Relaxed structures from a DFT study of interstitial Ta in CdS (F-43m)

They can include metastable forms and reference structures, such as a clean host or a free molecule. Learned potentials proposed many of the starting structures, and made any amorphous part.

A periodic cell (Cd27S27Ta, charge +3), relaxed in r2SCAN:
55
Lattice="-8.8163 0 8.8163 0 8.8163 8.8163 -8.8163 8.8163 0" pbc="T T T"
Cd -2.843 2.845 0.109
Cd -5.801 5.808 0.123
Cd -8.734 8.755 0.086
Cd -11.607 8.855 2.865
Cd -8.836 11.618 2.886
Cd -5.834 2.908 2.983
Cd -8.695 5.807 3.017
Cd -2.905 5.832 2.99
Cd -5.797 8.704 3.02
S -4.387 4.378 4.431
S -10.273 10.266 4.444
S -7.293 7.293 4.481
Cd -2.941 2.941 5.879
Cd -5.828 5.832 5.914
Cd -8.788 8.773 5.861
Cd -8.71 2.844 5.974
Cd -11.653 5.683 5.982
Cd -2.843 8.715 5.974
Cd -14.775 8.858 6.03
Cd -5.696 11.644 5.998
Cd -8.848 14.774 6.035
S -10.399 7.374 7.236
S -7.401 10.384 7.236
S -7.292 4.388 7.429
S -4.397 7.29 7.431
S -13.193 10.267 7.363
S -10.274 13.189 7.362
Cd -8.999 5.809 8.636
Cd -5.822 9.001 8.629
Cd -11.774 8.774 8.846
Cd -14.752 11.618 8.799
Cd -11.6 14.773 8.789
Cd -8.781 11.774 8.852
S -7.981 7.963 9.651
S -10.4 10.386 10.231
S -10.204 4.388 10.343
S -13.153 7.293 10.341
S -4.403 10.198 10.334
S -7.3 13.151 10.334
S -16.066 10.202 10.386
S -10.195 16.076 10.381
S -13.195 13.207 10.457
Cd -6.64 6.638 10.995
Cd -9.006 9.002 11.808
Cd -11.636 11.643 11.939
Ta -13.95 13.931 12.503
S -10.203 7.291 13.235
S -7.301 10.198 13.229
S -13.218 15.976 13.234
S -13.143 10.167 13.308
S -10.159 13.14 13.305
S -15.997 13.205 13.257
S -10.201 10.197 16.25
S -13.147 13.14 16.292
S -16.071 16.075 16.257

A periodic cell (Cd27S27Ta, charge +3, atomic moments summing to 1.4 μB), relaxed in r2SCAN:
55
Lattice="-8.8163 0 8.8163 0 8.8163 8.8163 -8.8163 8.8163 0" pbc="T T T"
Cd -0.131 0.166 0.134
Cd -2.822 2.821 0.071
Cd -5.925 5.889 0.208
Cd -0.074 2.815 2.828
Cd -2.858 0.127 2.855
Cd -5.879 3.011 2.92
Cd -2.953 5.852 2.95
Cd -5.865 8.742 2.948
Cd -8.814 5.901 2.968
S -4.408 4.404 4.411
S -7.351 7.335 4.421
S -10.273 10.293 4.449
Cd -5.846 0.478 5.847
Cd -11.563 5.946 5.806
Cd -8.819 3.016 5.878
Cd -2.924 3.01 5.882
Cd -5.875 5.877 5.876
Cd -0.212 5.888 5.912
Cd -8.848 8.749 5.882
Cd -2.946 8.747 5.866
Cd -5.936 11.309 5.926
S -7.342 4.412 7.349
S -10.303 7.329 7.402
S -4.415 7.336 7.351
S -13.147 10.389 7.433
S -10.293 13.221 7.413
S -7.456 10.157 7.458
Cd -5.876 3.015 8.825
Cd -8.793 5.867 8.805
Cd -2.964 5.902 8.811
Cd -11.751 8.833 8.834
Cd -5.875 8.753 8.843
Cd -8.861 11.735 8.859
S -10.276 4.401 10.282
S -13.188 7.33 10.283
S -7.387 7.336 10.309
S -16.094 10.262 10.283
S -10.306 10.266 10.309
S -4.443 10.299 10.271
S -13.182 13.215 10.302
S -7.415 13.22 10.296
S -10.284 16.162 10.287
Cd -5.8 5.944 11.567
Cd -8.832 8.835 11.749
Cd -11.754 11.731 11.755
S -7.427 10.391 13.148
S -10.285 7.335 13.184
S -13.19 10.209 13.192
S -10.3 13.213 13.19
S -13.316 16.313 13.325
S -16.116 13.16 13.381
Ta -14.585 14.583 14.587
S -15.93 16.104 15.927
S -10.276 10.263 16.097
S -13.389 13.156 16.119

A periodic cell (Cd27S27Ta, charge +1, atomic moments summing to 1.4 μB), relaxed in r2SCAN:
55
Lattice="-8.8163 0 8.8163 0 8.8163 8.8163 -8.8163 8.8163 0" pbc="T T T"
Cd -2.859 2.857 0.107
Cd -5.825 5.818 0.073
Cd -8.769 8.743 0.062
Cd -5.842 2.9 2.977
Cd -8.74 5.815 2.994
Cd -2.9 5.838 2.979
Cd -5.815 8.739 3.001
Cd -11.679 8.79 2.958
Cd -8.768 11.674 2.957
S -4.38 4.37 4.437
S -10.263 10.264 4.436
S -7.304 7.292 4.464
Cd -5.838 5.836 5.919
Cd -8.804 8.768 5.885
Cd -11.734 11.737 5.902
Cd -8.773 14.685 5.945
Cd -8.716 2.856 5.963
Cd -2.864 8.727 5.959
Cd -14.687 8.794 5.959
S -7.376 10.359 7.245
S -10.357 7.318 7.274
S -7.289 4.37 7.424
S -4.381 7.286 7.421
S -13.203 10.265 7.373
S -10.267 13.207 7.363
Cd -8.927 5.804 8.711
Cd -5.81 8.974 8.652
Cd -11.751 8.766 8.824
Cd -8.792 11.749 8.832
Cd -14.691 11.667 8.863
Cd -11.679 14.682 8.857
S -7.963 7.974 9.672
S -10.386 10.36 10.245
S -10.211 4.367 10.349
S -13.17 7.293 10.327
S -4.388 10.201 10.339
S -7.31 13.155 10.322
S -16.104 10.198 10.352
S -13.176 13.163 10.353
S -10.232 16.089 10.361
Cd -6.545 6.736 11.102
Cd -8.988 8.979 11.821
Cd -11.698 11.695 11.867
Ta -13.915 13.96 12.52
S -7.302 10.204 13.245
S -10.218 7.292 13.252
S -13.152 10.177 13.297
S -10.163 13.126 13.287
S -16.096 13.173 13.27
S -13.115 16.12 13.345
Cd -14.582 11.708 14.742
Cd -11.688 14.519 14.762
S -10.222 10.211 16.234
S -16.1 16.096 16.226
S -13.162 13.128 16.289

A periodic cell (Cd27S27Ta, charge +5), relaxed in r2SCAN:
55
Lattice="-8.8163 0 8.8163 0 8.8163 8.8163 -8.8163 8.8163 0" pbc="T T T"
Cd -0.178 0.174 0.173
Cd -2.77 2.766 0.162
Cd -5.886 5.898 0.434
Cd -2.738 0.198 2.739
Cd -0.184 2.75 2.754
Cd -5.866 2.978 2.978
Cd -8.783 5.88 2.979
Cd -2.977 5.861 2.98
Cd -5.888 8.779 2.981
S -4.413 4.404 4.42
S -7.34 7.327 4.417
S -10.282 10.278 4.469
Cd -5.876 0.43 5.877
Cd -8.779 2.976 5.883
Cd -2.976 2.979 5.875
Cd -11.338 5.894 5.879
Cd -5.877 5.876 5.878
Cd -0.432 5.902 5.893
Cd -8.779 8.774 5.872
Cd -2.982 8.78 5.884
Cd -5.884 11.339 5.883
S -7.337 4.402 7.339
S -4.411 7.327 7.341
S -10.252 7.4 7.419
S -7.405 10.242 7.41
S -13.165 10.312 7.409
S -10.316 13.165 7.404
Cd -5.884 2.978 8.782
Cd -8.777 5.861 8.778
Cd -2.982 5.879 8.786
Cd -5.866 8.774 8.779
Cd -8.841 11.736 8.844
Cd -11.726 8.855 8.853
S -10.289 4.451 10.284
S -13.157 7.401 10.33
S -7.414 7.401 10.253
S -16.108 10.271 10.286
S -10.29 10.297 10.29
S -4.462 10.28 10.28
S -13.182 13.168 10.266
S -7.398 13.162 10.323
S -10.281 16.1 10.284
Cd -5.88 5.896 11.348
Cd -8.853 8.858 11.721
Cd -11.736 11.738 11.733
S -10.322 7.402 13.16
S -13.174 10.249 13.173
S -7.404 10.312 13.164
S -10.26 13.165 13.178
S -16.022 13.366 13.386
S -13.371 16.015 13.379
Ta -14.693 14.69 14.708
S -13.379 13.368 16.026
S -16.022 16.016 16.031
S -10.287 10.274 16.107

A periodic cell (Cd27S27Ta, charge +2, atomic moments summing to 0.7 μB), relaxed in r2SCAN:
55
Lattice="-8.8163 0 8.8163 0 8.8163 8.8163 -8.8163 8.8163 0" pbc="T T T"
Cd -2.839 2.851 0.112
Cd -5.808 5.815 0.097
Cd -8.729 8.778 0.095
Cd -11.701 8.784 2.941
Cd -8.796 11.665 2.943
Cd -5.843 2.903 2.974
Cd -8.72 5.812 3.011
Cd -2.9 5.835 2.987
Cd -5.801 8.719 3.017
S -4.387 4.374 4.431
S -10.282 10.258 4.425
S -7.296 7.292 4.478
Cd -5.83 5.834 5.92
Cd -14.699 8.787 5.934
Cd -8.811 8.769 5.865
Cd -11.75 11.743 5.886
Cd -8.708 2.852 5.98
Cd -2.839 8.703 5.979
Cd -5.701 11.661 5.983
Cd -8.806 14.752 6.033
S -10.387 7.349 7.247
S -7.396 10.374 7.226
S -7.285 4.382 7.436
S -4.386 7.281 7.438
S -13.212 10.258 7.352
S -10.271 13.196 7.363
Cd -5.819 9 8.629
Cd -8.976 5.815 8.66
Cd -11.77 8.77 8.822
Cd -14.696 11.661 8.839
Cd -8.786 11.754 8.847
Cd -11.602 14.751 8.83
S -7.999 8.002 9.633
S -10.409 10.375 10.236
S -10.2 4.381 10.35
S -13.157 7.293 10.337
S -4.396 10.204 10.329
S -7.309 13.158 10.324
S -16.063 10.228 10.391
S -13.131 13.188 10.398
S -10.198 16.107 10.384
Cd -6.645 6.671 10.982
Cd -9.005 8.999 11.812
Cd -11.649 11.658 11.935
Ta -13.996 13.877 12.454
S -10.197 7.282 13.247
S -7.308 10.205 13.237
S -13.134 10.152 13.318
S -10.16 13.138 13.312
S -16.053 13.192 13.32
S -13.197 16.007 13.257
Cd -11.702 14.533 14.75
S -10.205 10.2 16.247
S -13.139 13.137 16.292
S -16.071 16.111 16.255

A periodic cell (Cd27S27Ta, charge +2, atomic moments summing to 2 μB), relaxed in r2SCAN:
55
Lattice="-8.8163 0 8.8163 0 8.8163 8.8163 -8.8163 8.8163 0" pbc="T T T"
Cd -2.828 2.852 0.027
Cd -5.934 5.951 0.241
Cd -2.848 0.076 2.855
Cd -0.036 2.878 2.861
Cd -5.852 2.984 2.922
Cd -8.795 5.918 2.935
Cd -2.961 5.866 2.92
Cd -5.904 8.812 2.931
S -4.405 4.417 4.405
S -7.346 7.357 4.41
S -10.27 10.291 4.428
Cd -11.509 5.906 5.819
Cd -5.885 11.517 5.829
Cd -5.891 0.34 5.898
Cd -8.793 2.992 5.881
Cd -2.942 2.972 5.86
Cd -5.87 5.902 5.864
Cd -0.312 5.931 5.897
Cd -8.801 8.817 5.883
Cd -2.969 8.819 5.874
S -7.332 4.431 7.341
S -4.412 7.354 7.343
S -10.249 7.362 7.384
S -7.355 10.257 7.385
S -13.171 10.351 7.41
S -10.328 13.198 7.402
Cd -5.895 2.983 8.809
Cd -8.774 5.889 8.822
Cd -2.956 5.916 8.805
Cd -11.725 8.845 8.824
Cd -5.869 8.799 8.826
Cd -8.827 11.751 8.821
S -16.153 10.268 10.245
S -13.166 13.185 10.248
S -10.274 4.417 10.271
S -7.328 7.341 10.313
S -13.193 7.399 10.306
S -10.266 10.282 10.29
S -4.406 10.295 10.271
S -7.389 13.207 10.306
S -10.256 16.165 10.25
Cd -5.79 5.853 11.577
Cd -8.806 8.834 11.742
Cd -11.732 11.757 11.752
S -10.346 7.402 13.158
S -13.198 10.248 13.166
S -7.386 10.357 13.167
S -10.236 13.206 13.172
S -16.278 13.307 13.343
S -13.281 16.292 13.339
Ta -14.481 14.483 14.538
S -16.034 16.055 15.98
S -10.251 10.263 16.106
S -13.306 13.312 16.268
Cd -8.788 8.805 17.575

A periodic cell (Cd27S27Ta, charge +4, atomic moments summing to 0.7 μB), relaxed in r2SCAN:
55
Lattice="-8.8163 0 8.8163 0 8.8163 8.8163 -8.8163 8.8163 0" pbc="T T T"
Cd -0.19 0.209 0.178
Cd -2.743 2.762 0.162
Cd -5.894 5.919 0.161
Cd -2.799 0.144 2.84
Cd -0.113 2.831 2.847
Cd -5.862 3.021 2.926
Cd -8.745 5.892 2.931
Cd -3.006 5.877 2.924
Cd -5.877 8.762 2.929
S -4.401 4.411 4.41
S -7.332 7.343 4.408
S -10.272 10.291 4.479
Cd -5.838 0.439 5.854
Cd -8.767 2.993 5.866
Cd -2.964 2.99 5.89
Cd -11.333 5.932 5.863
Cd -5.866 5.888 5.867
Cd -0.417 5.874 5.854
Cd -8.769 8.791 5.884
Cd -2.97 8.789 5.857
Cd -5.898 11.352 5.861
S -7.324 4.412 7.336
S -4.396 7.34 7.333
S -10.209 7.395 7.442
S -7.373 10.225 7.434
S -13.17 10.349 7.435
S -10.329 13.192 7.427
Cd -5.885 3.006 8.818
Cd -8.745 5.86 8.814
Cd -2.987 5.902 8.815
Cd -5.842 8.764 8.811
Cd -11.719 8.857 8.845
Cd -8.825 11.748 8.834
S -13.202 7.367 10.245
S -7.348 13.22 10.244
S -10.274 4.442 10.291
S -7.359 7.372 10.297
S -16.124 10.293 10.296
S -10.274 10.301 10.288
S -4.429 10.286 10.289
S -13.19 13.202 10.303
S -10.281 16.136 10.294
Cd -5.838 5.913 11.52
Cd -8.827 8.852 11.721
Cd -11.722 11.749 11.738
S -10.339 7.392 13.127
S -13.181 10.236 13.144
S -7.379 10.348 13.138
S -10.225 13.196 13.156
S -16.155 13.229 13.409
S -13.214 16.17 13.406
Ta -14.69 14.697 14.556
S -13.327 13.338 15.9
S -16.06 16.073 15.881
S -10.279 10.286 16.083

A periodic cell (Cd27S27Ta, charge +4, atomic moments summing to 0.7 μB), relaxed in r2SCAN:
55
Lattice="-8.8163 0 8.8163 0 8.8163 8.8163 -8.8163 8.8163 0" pbc="T T T"
Cd -2.949 2.942 0.019
Cd -5.858 5.86 0.011
Cd -8.775 5.943 2.998
Cd -5.899 8.819 2.978
S -4.506 4.494 4.306
S -10.23 10.231 4.321
S -7.34 7.383 4.447
Cd -2.963 2.966 5.41
Cd -5.893 5.915 5.86
Cd -8.819 8.841 5.861
Cd -8.818 2.953 5.984
Cd -11.75 5.883 5.981
Cd -2.951 8.843 5.966
Cd -5.882 11.756 5.966
S -7.343 4.477 7.348
S -4.467 7.361 7.35
S -10.234 7.364 7.354
S -7.362 10.247 7.364
S -13.006 10.525 7.422
S -10.507 13.046 7.399
Cd -8.834 0.051 8.833
Cd -6.139 2.922 8.788
Cd -8.847 5.869 8.847
Cd -2.866 6.207 8.778
Cd -11.833 8.563 8.764
Cd -8.55 11.869 8.76
Cd -5.876 8.847 8.854
Ta -11.753 11.789 9.027
S -10.299 4.409 10.284
S -7.359 7.344 10.301
S -13.282 7.358 10.312
S -16.154 10.258 10.316
S -4.415 10.283 10.293
S -10.399 10.401 10.283
S -13.112 13.168 10.287
S -7.353 13.286 10.335
S -10.222 16.186 10.336
Cd -8.831 2.959 11.696
Cd -11.763 5.887 11.69
Cd -2.956 8.831 11.713
Cd -5.888 11.748 11.7
Cd -6.051 6.033 11.975
Cd -8.684 8.663 11.967
Cd -11.748 11.802 12.258
S -10.364 7.333 13.26
S -13.283 10.238 13.314
S -7.352 10.34 13.259
S -16.191 13.168 13.269
S -10.191 13.316 13.34
S -13.174 16.164 13.266
Cd -8.733 5.991 14.596
Cd -6.037 8.671 14.567
S -10.29 10.289 16.195
S -13.228 13.22 16.192
S -16.183 16.152 16.212

A periodic cell (Cd27S27Ta, charge +3), relaxed in r2SCAN:
55
Lattice="-8.8163 0 8.8163 0 8.8163 8.8163 -8.8163 8.8163 0" pbc="T T T"
Cd -2.944 5.782 2.961
Cd -8.829 11.674 3.013
S -4.372 4.238 4.371
S -10.289 10.149 4.425
S -7.43 6.949 4.48
Ta -8.795 5.605 5.906
Cd -5.405 5.892 5.852
Cd -8.844 8.782 5.887
Cd -11.701 11.672 5.886
Cd -5.981 11.685 5.872
Cd -8.844 14.645 5.869
S -10.24 6.946 7.28
S -7.388 10.154 7.335
S -13.285 10.279 7.337
S -10.309 13.174 7.341
S -4.306 7.439 7.376
S -7.186 4.901 7.528
Cd -8.854 11.681 8.743
Cd -5.878 8.789 8.828
Cd -2.95 11.665 8.774
Cd -5.947 14.622 8.78
Cd -11.739 14.679 8.788
Cd -14.676 11.775 8.857
Cd -12.004 8.981 9.025
Cd -8.873 5.891 9.295
S -16.191 10.278 10.249
S -7.341 13.077 10.223
S -10.329 16.259 10.175
S -10.349 4.241 10.345
S -13.257 7.222 10.289
S -10.311 10.272 10.311
S -4.418 10.251 10.262
S -13.229 13.258 10.298
S -7.34 7.436 10.388
Cd -8.847 14.688 11.3
Cd -14.51 8.989 11.548
Cd -2.978 8.806 11.723
Cd -5.903 11.655 11.737
Cd -11.799 11.763 11.745
Cd -5.932 5.862 11.779
Cd -8.898 8.801 11.831
S -10.444 13.662 13.095
S -10.326 7.257 13.211
S -7.379 10.242 13.21
S -13.219 10.273 13.241
S -16.188 13.175 13.221
S -13.355 16.265 13.177
Cd -11.673 8.819 14.651
Cd -5.989 8.814 14.728
Cd -8.79 11.674 14.66
Cd -12.247 14.707 14.683
S -10.264 10.283 16.116
S -13.314 13.088 16.191
S -16.188 16.09 16.156
Cd -8.799 8.823 17.533

A periodic cell (Cd27S27Ta, charge +1, atomic moments summing to 1.3 μB), relaxed in r2SCAN:
55
Lattice="-8.8163 0 8.8163 0 8.8163 8.8163 -8.8163 8.8163 0" pbc="T T T"
Cd -2.848 0.076 2.795
Cd -2.902 5.806 2.952
Cd -8.984 5.907 3.079
S -7.297 7.326 4.314
S -10.221 10.313 4.329
S -4.426 4.368 4.374
Cd -2.89 2.945 5.81
Cd -5.865 5.885 5.843
Cd -11.7 6.037 5.804
Cd -14.581 8.819 5.778
Cd -8.69 8.893 5.775
Cd -8.841 14.629 5.843
Cd -2.956 8.807 5.868
S -7.329 4.403 7.296
S -4.41 7.329 7.332
S -10.145 7.411 7.254
S -13.185 10.293 7.289
S -7.295 10.35 7.329
S -10.268 13.178 7.352
Ta -14.008 6.705 8.16
Cd -5.827 2.98 8.743
Cd -11.648 8.852 8.685
Cd -8.818 0.078 8.793
Cd -11.733 3.025 8.775
Cd -8.752 5.917 8.761
Cd -2.926 5.879 8.779
Cd -5.852 8.843 8.785
Cd -8.979 11.552 8.783
Cd -6.596 13.911 9.623
S -10.241 4.45 10.23
S -16.112 10.307 10.213
S -4.397 10.356 10.224
S -13.193 13.217 10.25
S -10.216 16.141 10.214
S -13.107 7.419 10.269
S -7.321 7.377 10.254
S -10.386 10.15 10.352
S -7.99 12.541 10.931
Cd -8.757 2.983 11.682
Cd -5.836 5.909 11.681
Cd -14.692 8.904 11.741
Cd -11.774 11.758 11.748
Cd -8.834 8.741 11.768
Cd -5.853 11.528 11.929
S -13.146 16.228 13.068
S -13.233 10.3 13.248
S -16.127 13.27 13.169
S -10.318 7.295 13.251
S -7.421 10.135 13.338
S -10.394 13.185 13.318
Cd -14.679 11.843 14.66
Cd -8.832 11.757 14.697
S -13.183 13.387 16.107
S -16.134 16.199 16.077
S -10.326 10.29 16.153

A periodic cell (Cd64S64Ta, charge +3), relaxed in r2SCAN:
129
Lattice="-11.755 0 11.755 0 11.755 11.755 -11.755 11.755 0" pbc="T T T"
Cd -2.894 2.895 0.045
Cd -5.801 5.8 0.098
Cd -8.776 8.779 0.104
Cd -11.741 11.744 0.067
Cd -5.839 2.916 2.969
Cd -2.914 5.835 2.972
Cd -8.789 5.851 2.976
Cd -11.716 8.793 2.978
Cd -5.849 8.788 2.977
Cd -14.628 11.744 2.954
Cd -8.791 11.718 2.979
Cd -11.738 14.634 2.957
S -4.386 4.382 4.442
S -7.329 7.326 4.425
S -10.257 10.257 4.437
S -13.195 13.197 4.456
Cd -5.749 0.088 5.754
Cd -0.078 5.757 5.765
Cd -8.812 2.96 5.882
Cd -11.718 5.851 5.905
Cd -5.868 5.868 5.888
Cd -14.591 8.779 5.919
Cd -8.79 8.79 5.905
Cd -2.958 8.812 5.883
Cd -11.715 11.718 5.904
Cd -5.85 11.719 5.906
Cd -8.775 14.596 5.92
Cd -14.672 14.674 5.902
S -7.346 4.398 7.348
S -4.399 7.344 7.348
S -10.269 7.326 7.365
S -13.186 10.264 7.385
S -7.329 10.268 7.365
S -16.173 13.203 7.365
S -10.262 13.188 7.384
S -13.204 16.172 7.364
Cd -5.88 2.958 8.815
Cd -8.807 5.868 8.826
Cd -2.956 5.88 8.815
Cd -11.717 8.788 8.845
Cd -5.868 8.807 8.826
Cd -14.662 11.741 8.806
Cd -8.788 11.719 8.845
Cd -11.742 14.661 8.805
Cd -8.942 0.089 8.946
Cd -11.726 2.916 8.855
Cd -14.597 5.8 8.893
Cd -0.084 8.939 8.945
Cd -2.916 11.727 8.855
Cd -5.801 14.602 8.893
Cd -17.464 8.662 8.986
Cd -8.665 17.462 8.993
S -10.253 4.382 10.308
S -13.179 7.318 10.324
S -7.346 7.344 10.295
S -16.172 10.309 10.278
S -10.282 10.281 10.313
S -4.386 10.254 10.308
S -19.085 13.203 10.277
S -7.322 13.182 10.323
S -13.254 13.251 10.254
S -16.171 16.17 10.279
S -10.315 16.169 10.28
S -13.205 19.086 10.277
Cd -5.88 5.88 11.739
Cd -14.755 8.746 11.695
Cd -8.811 8.812 11.737
Cd -11.783 11.778 11.703
Cd -14.703 14.703 11.746
Cd -8.753 14.752 11.697
Cd -11.723 5.835 11.78
Cd -17.644 11.741 11.787
Cd -5.838 11.727 11.778
Cd -20.548 14.675 11.777
Cd -11.742 17.646 11.789
Cd -14.674 20.551 11.776
S -13.385 10.35 13.064
S -10.357 13.38 13.065
S -16.195 13.251 13.195
S -19.086 16.172 13.246
S -13.254 16.194 13.196
S -16.173 19.086 13.244
S -13.183 4.379 13.267
S -16.125 7.318 13.27
S -10.28 7.373 13.265
S -19.064 10.264 13.263
S -7.376 10.279 13.265
S -21.994 13.197 13.254
S -4.382 13.182 13.266
S -7.324 16.123 13.268
S -10.264 19.066 13.261
S -13.197 21.995 13.252
Cd -12 8.804 14.45
Cd -8.807 11.999 14.45
Cd -8.931 5.757 14.617
Cd -5.75 8.939 14.611
Cd -14.746 11.779 14.666
Cd -17.645 14.661 14.707
Cd -11.781 14.746 14.668
Cd -14.661 17.646 14.708
S -10.914 10.909 15.535
S -13.384 13.38 16.092
S -16.17 16.169 16.135
S -13.184 7.373 16.17
S -16.136 10.281 16.167
S -19.066 13.188 16.187
S -7.378 13.182 16.168
S -21.991 16.104 16.214
S -10.284 16.135 16.165
S -13.188 19.065 16.185
S -16.1 21.994 16.212
S -19.074 19.077 16.345
Cd -9.576 9.57 16.875
Cd -12 11.999 17.642
Cd -14.753 14.753 17.696
Cd -17.457 17.463 17.785
Ta -19.804 19.794 18.402
S -13.184 10.279 19.073
S -16.126 13.182 19.127
S -10.282 13.183 19.07
S -13.182 16.124 19.125
S -21.861 19.076 19.131
S -19.083 21.849 19.121
S -19.054 16.077 19.151
S -16.07 19.053 19.151
S -13.183 13.182 22.067
S -16.12 16.119 22.084
S -19.054 19.053 22.135
S -21.994 21.994 22.105

A periodic cell (Cd64S64Ta, charge +1, atomic moments summing to 1.3 μB), relaxed in r2SCAN:
129
Lattice="-11.755 0 11.755 0 11.755 11.755 -11.755 11.755 0" pbc="T T T"
Cd -2.917 2.916 0.02
Cd -8.801 8.798 0.023
Cd -11.74 11.739 0.017
Cd -5.838 5.834 0.051
Cd -11.745 8.81 2.949
Cd -5.87 8.812 2.944
Cd -14.678 11.742 2.948
Cd -5.861 2.919 2.959
Cd -2.917 5.857 2.962
Cd -8.81 11.742 2.951
Cd -11.742 14.674 2.95
S -4.407 4.403 4.416
S -7.349 7.341 4.402
S -10.281 10.277 4.414
S -13.22 13.216 4.419
Cd -5.885 5.88 5.874
Cd -14.666 8.798 5.892
Cd -8.813 8.808 5.881
Cd -11.747 11.745 5.881
Cd -5.867 11.744 5.88
Cd -14.69 14.694 5.879
Cd -8.797 14.667 5.896
S -7.361 4.402 7.331
S -10.288 7.34 7.345
S -4.408 7.354 7.332
S -7.347 10.282 7.345
S -16.187 13.225 7.327
S -13.222 16.19 7.324
S -13.218 10.278 7.352
S -10.283 13.215 7.352
Cd -11.729 2.913 8.834
Cd -5.887 2.949 8.806
Cd -8.817 5.878 8.809
Cd -2.946 5.887 8.806
Cd -11.748 8.812 8.82
Cd -5.884 8.812 8.808
Cd -8.816 11.746 8.82
Cd -2.915 11.727 8.832
Cd -14.7 11.763 8.781
Cd -11.778 14.686 8.78
Cd -14.636 5.833 8.852
Cd -17.513 8.737 8.932
Cd -5.837 14.639 8.854
Cd -8.758 17.517 8.926
S -13.267 13.253 10.24
S -10.274 4.399 10.286
S -13.191 7.322 10.301
S -7.357 7.351 10.283
S -16.157 10.32 10.29
S -10.295 10.29 10.293
S -4.406 10.272 10.282
S -19.12 13.223 10.261
S -7.331 13.192 10.299
S -16.184 16.184 10.264
S -10.341 16.159 10.28
S -13.221 19.125 10.253
Cd -5.886 5.886 11.749
Cd -14.758 8.75 11.686
Cd -8.825 8.823 11.743
Cd -17.665 11.761 11.748
Cd -11.796 11.784 11.708
Cd -14.717 14.71 11.732
Cd -8.765 14.768 11.672
Cd -11.727 5.856 11.775
Cd -5.86 11.729 11.769
Cd -20.566 14.691 11.761
Cd -11.774 17.666 11.752
Cd -14.693 20.567 11.755
S -13.38 10.335 13.065
S -10.352 13.385 13.05
S -13.205 4.393 13.242
S -19.096 10.278 13.229
S -7.371 10.286 13.248
S -22.026 13.213 13.23
S -4.399 13.202 13.239
S -16.206 13.251 13.183
S -7.334 16.14 13.248
S -19.12 16.187 13.229
S -13.265 16.204 13.183
S -16.191 19.122 13.228
S -10.285 19.092 13.228
S -13.218 22.024 13.228
S -16.146 7.324 13.253
S -10.287 7.366 13.251
Cd -11.957 8.818 14.487
Cd -8.818 11.978 14.46
Cd -8.844 5.87 14.705
Cd -5.871 8.847 14.706
Cd -14.733 11.784 14.653
Cd -17.664 14.684 14.674
Cd -11.797 14.73 14.651
Cd -8.818 17.622 14.697
Cd -14.693 17.664 14.677
S -10.975 10.981 15.471
S -13.396 13.386 16.096
S -10.3 16.145 16.147
S -16.163 16.155 16.113
S -13.196 7.368 16.158
S -16.152 10.291 16.152
S -19.092 13.213 16.169
S -7.374 13.194 16.152
S -22.019 16.146 16.182
S -19.019 19.019 16.245
S -13.217 19.088 16.166
S -16.151 22.02 16.184
Cd -9.58 9.676 16.865
Cd -11.744 5.87 17.601
Cd -14.7 8.825 17.622
Cd -5.867 11.754 17.602
Cd -11.982 11.978 17.625
Cd -8.83 14.696 17.619
Cd -11.747 17.619 17.632
Cd -14.768 14.765 17.686
Cd -17.519 17.517 17.692
Ta -19.855 19.883 18.348
S -13.193 10.287 19.072
S -16.143 13.19 19.118
S -10.293 13.19 19.072
S -19.065 16.11 19.135
S -13.193 16.136 19.116
S -16.106 19.058 19.13
S -21.961 19.018 19.181
S -18.99 21.982 19.21
Cd -11.742 8.847 20.572
Cd -8.842 11.753 20.576
S -22.018 22.021 22.048
S -13.205 13.201 22.051
S -16.138 16.136 22.061
S -19.072 19.06 22.094
